Computed properties of ZrNb3AlN5 (Imm2)

This crystal was built from TiNb3CrN5 (Imm2; itself made from NbN by substitution) by replacing Ti by Zr, then replacing Cr by Al.

VASP relaxed the cell in PBEsol, with PBE PAW potentials (N, Al, Zr_sv, Nb_sv), a 520 eV cutoff, Gaussian smearing of 0.1 eV. A copy was also relaxed with the machine-learned potential PET-OMat-S.

Computing times, on virtual CPUs of a shared AMD EPYC server
Method | k-points | One run
PBEsol (VASP) | 9×9×9 | not given
r2SCAN (Quantum ESPRESSO) | 9×9×9 | 13 min on 16 CPUs
TM (VASP) | 9×9×9 | not given
PET-OMat-S | n/a | under 1 s on 1 CPU
One run is the wall time to compute the 10-atom cell from scratch, at fixed geometry with those k-points, plus any analysis of its bands, orbitals and charges, which differs between methods.

The density of states is a broadened average over interpolated bands, and can be 20% or more from the value at the Fermi level itself.

Method | Formation energy (eV/atom) | Volume per atom (Å³) | Density of states at E_F (states/eV per atom)
PBEsol | −1.336 | 10.36 | 0.42
PET-OMat-S | −1.122 | 10.78 | n/a

It has no band gap in PBEsol, and the states at the Fermi level are mainly Nb d.

At 0 K, PET-OMat-S finds it unstable against strain.

{"space_group": "Imm2 (No. 44)", "abc_angstrom": [3, 4.357, 15.851], "angles": [90, 90, 90], "sites": [["N", "2a", 0, 0, 0.9982], ["N", "2a", 0, 0, 0.6146], ["N", "2a", 0, 0, 0.1989], ["N", "2a", 0, 0, 0.7849], ["N", "2a", 0, 0, 0.4042], ["Zr", "2b", 0, 0.5, 0.3949], ["Al", "2b", 0, 0.5, 0.1999], ["Nb", "2b", 0, 0.5, 0.0076], ["Nb", "2b", 0.5, 0, 0.097], ["Nb", "2b", 0.5, 0, 0.3]]}